Relaxed structures: YGa2

The outermost plane of Ga on both faces of a (11-20) film of YGa2 was replaced by Li, B or Si. The film has 12 atoms in its cell. They relaxed, at the in-plane lattice that an earlier step gave it.

A (11-20) film of YGa2, about 8 Å thick, relaxed in PBE (GPAW):
12
Lattice="4.1062 0 0 0 7.3342 0 0 0 19.3522" pbc="T T F"
Ga 2.053 1.278 6.224
Ga 2.053 6.056 6.224
Y 0 3.667 6.597
Ga 2.053 2.394 8.561
Ga 2.053 4.94 8.561
Y 0 0 8.659
Y 0 3.667 10.694
Ga 2.053 1.273 10.792
Ga 2.053 6.062 10.792
Y 0 0 12.755
Ga 2.053 2.389 13.128
Ga 2.053 4.946 13.128

A (11-20) film of YGa2, about 8 Å thick, with Li for the outermost Ga, relaxed in PBE (GPAW):
12
Lattice="4.1062 0 0 0 7.3342 0 0 0 19.9047" pbc="T T F"
Li 2.053 1.304 6.27
Li 2.053 6.03 6.27
Y 0 3.667 7.194
Ga 2.053 2.327 8.772
Ga 2.053 5.007 8.772
Y 0 0 9.055
Y 0 3.667 10.85
Ga 2.053 1.34 11.133
Ga 2.053 5.994 11.133
Y 0 0 12.711
Li 2.053 2.363 13.635
Li 2.053 4.971 13.635

A (11-20) film of YGa2, about 8 Å thick, with B for the outermost Ga, relaxed in PBE (GPAW):
12
Lattice="4.1062 0 0 0 7.3342 0 0 0 19.9047" pbc="T T F"
Y 0 3.667 7.149
B 2.053 0.772 7.419
B 2.053 6.562 7.419
Ga 2.053 2.367 8.783
Ga 2.053 4.967 8.783
Y 0 0 8.978
Y 0 3.667 10.927
Ga 2.053 1.3 11.122
Ga 2.053 6.034 11.122
B 2.053 2.895 12.486
B 2.053 4.439 12.486
Y 0 0 12.756

A (11-20) film of YGa2, about 8 Å thick, with Si for the outermost Ga, relaxed in PBE (GPAW):
12
Lattice="4.1062 0 0 0 7.3342 0 0 0 19.9047" pbc="T T F"
Si 2.053 1.238 6.716
Si 2.053 6.096 6.716
Y 0 3.667 6.888
Y 0 0 8.739
Ga 2.053 2.414 8.872
Ga 2.053 4.92 8.872
Ga 2.053 1.253 11.033
Ga 2.053 6.081 11.033
Y 0 3.667 11.166
Y 0 0 13.017
Si 2.053 2.429 13.189
Si 2.053 4.905 13.189
